Crystal record: Hf2CO (R-3m)

The starting structure is that of ZrN (Fm-3m), with Zr replaced by Hf and N replaced by equal parts of C and O in one ordered arrangement.

How was it computed?
The DFT code relaxed the cell in PBEsol, with the DFT code's soft PAW datasets, plane waves to 420 eV, Gaussian smearing of 0.1 eV. A copy was also relaxed with the machine-learned potential SevenNet-0.

Computing times, on virtual CPUs of a shared Intel Xeon (Granite Rapids) server
Method | k-points | One run
PBEsol | 13×13×13 | 74 s on 1 CPU
r2SCAN | 13×13×13 | 1.9 min on 1 CPU
SevenNet-0 | n/a | under 1 s on 1 CPU
One run is the wall time to compute the 4-atom cell from scratch, at fixed geometry with those k-points, plus any analysis of its bands, orbitals and charges, which differs between methods.

The density of states is a broadened average over interpolated bands, and can be 20% or more from the value at the Fermi level itself. The formation energy's elemental references include diamond-cubic C.

Where are the atoms?
{"space_group": "R-3m (No. 166, hexagonal axes)", "abc_angstrom": [3.229, 3.229, 15.917], "angles": [90, 90, 120], "sites": [["C", "3b", 0, 0, 0.5], ["O", "3a", 0, 0, 0], ["Hf", "6c", 0, 0, 0.2431]]}

What does the calculation predict?
Property | PBEsol | SevenNet-0
Formation energy (eV/atom) | −1.825 | −1.791
Bulk modulus (GPa) | 225 | 212
Density of states within 0.4 eV of E_F (states/eV per atom) | 0.27 | n/a
Shear modulus (GPa) | 121 | 81

What is known of its stability?
At 0 K, PBEsol finds no imaginary vibration at the zone centre, though SevenNet-0 finds it unstable, with imaginary vibration in a supercell of 16 atoms (down to 76i cm⁻¹).